Relaxed structures: TiTaSi4

Films of TiTaSi4 with (110) faces were cut to different thicknesses. Each has the bulk's composition, and bare surfaces. Indices refer to the conventional cell of the ordered crystal (F222). The in-plane lattice was held at the bulk's, and all atoms relaxed.

The (110) surface of TiTaSi4 (F222), 4.2 Å film, relaxed in PBE (VASP):
12
Lattice="8.6346 0 0 0 4.8093 0 0 0 16.4233" pbc="T T F"
Si 5.854 0.597 7.035
Si 0.625 0.599 7.056
Si 1.634 3.004 7.093
Si 4.847 3.002 7.121
Ti 7.55 3.003 7.312
Ta 3.236 0.598 7.44
Ta 7.553 0.598 8.983
Ti 3.233 3.003 9.112
Si 0.53 3.004 9.302
Si 5.951 3.002 9.331
Si 1.536 0.599 9.388
Si 4.942 0.597 9.367

The (110) surface of TiTaSi4 (F222), 6.3 Å film, relaxed in PBE (VASP):
18
Lattice="8.6346 0 0 0 4.8093 0 0 0 18.5069" pbc="T T F"
Si 6.232 4.58 6.435
Si 4.534 2.348 6.498
Ta 2.285 1.302 7.373
Ti 8.527 3.759 7.37
Si 6.461 2.366 7.902
Si 4.34 4.742 7.879
Si 8.609 1.359 8.422
Si 2.182 3.69 8.481
Ti 4.261 2.401 9.253
Ta 6.537 4.805 9.253
Si 2.182 1.111 10.026
Si 8.609 3.442 10.085
Si 4.34 0.059 10.628
Si 6.461 2.436 10.605
Ti 8.527 1.042 11.136
Ta 2.285 3.5 11.134
Si 4.534 2.453 12.009
Si 6.232 0.221 12.072

The (110) surface of TiTaSi4 (F222), 8.3 Å film, relaxed in PBE (VASP):
24
Lattice="8.6346 0 0 0 4.8093 0 0 0 20.5905" pbc="T T F"
Si 6.612 0.184 6.646
Si 4.19 2.607 6.668
Ta 2.16 1.183 7.206
Ti 0.028 3.598 7.167
Si 4.385 0.022 7.79
Si 6.404 2.467 7.787
Si 8.563 1.237 8.388
Si 2.2 3.598 8.414
Ti 4.343 2.438 9.35
Ta 6.454 0.039 9.352
Si 2.167 1.129 9.837
Si 8.62 3.491 9.817
Si 4.302 0.106 10.774
Si 6.484 2.468 10.754
Ti 0.025 1.159 11.241
Ta 2.137 3.558 11.238
Si 4.246 2.36 12.202
Si 6.518 4.808 12.176
Si 2.087 1.13 12.804
Si 0.067 3.575 12.801
Ta 6.478 2.414 13.384
Ti 4.345 4.808 13.424
Si 8.507 0.99 13.922
Si 2.294 3.413 13.944
